Crystal record: NaLaTiTaO6 (F-43m)

This crystal was modelled from KLaFeNbO6 (F-43m) by replacing Nb by Ta, then replacing K by Na, then replacing Fe by Ti.

Method
The geometry is from PBEsol (VASP, 520 eV cutoff) under symmetry constraints. Values from the machine-learned potential CHGNet 0.3.0 follow a separate relaxation.

Computing times, on virtual CPUs of a shared server
Method | k-points | One run
PBEsol (VASP) | 7×7×7 | 2.3 min on 1 CPU
revTPSS (VASP) | 7×7×7 | 6.8 min on 1 CPU
CHGNet 0.3.0 | n/a | under 1 s on 1 CPU
One run is the wall time to compute the 10-atom cell from scratch, at fixed geometry with those k-points, plus any analysis of its bands, orbitals and charges, which differs between methods.

A machine-learned potential finds that this structure, once disturbed, distorts and gains at least 26 meV per atom. In a related crystal, the density of states at E_F still moved on a denser k-mesh. The density of states is a broadened average over interpolated bands, and can be 20% or more from the value at the Fermi level itself.

Structure
The crystal is cubic, F-43m (No. 216), with a = 7.858 Å. Its sites are O 24f (0, 0, 0.248); Na 4c (1/4, 1/4, 1/4); Ti 4a (0, 0, 0); Ta 4b (0, 0, 1/2); La 4d (1/4, 1/4, 3/4).

Stability
At 0 K, CHGNet 0.3.0 finds it unstable, with imaginary vibration at the zone centre (down to 175i cm⁻¹).

Properties
Method | Formation energy (eV/atom) | Volume per atom (Å³) | Density of states at E_F (states/eV per atom)
PBEsol | −3.025 | 12.13 | 0.22
CHGNet 0.3.0 | n/a | 12.54 | n/a

It has no band gap in PBEsol, and the states at the Fermi level are mainly Ti d and Ta d.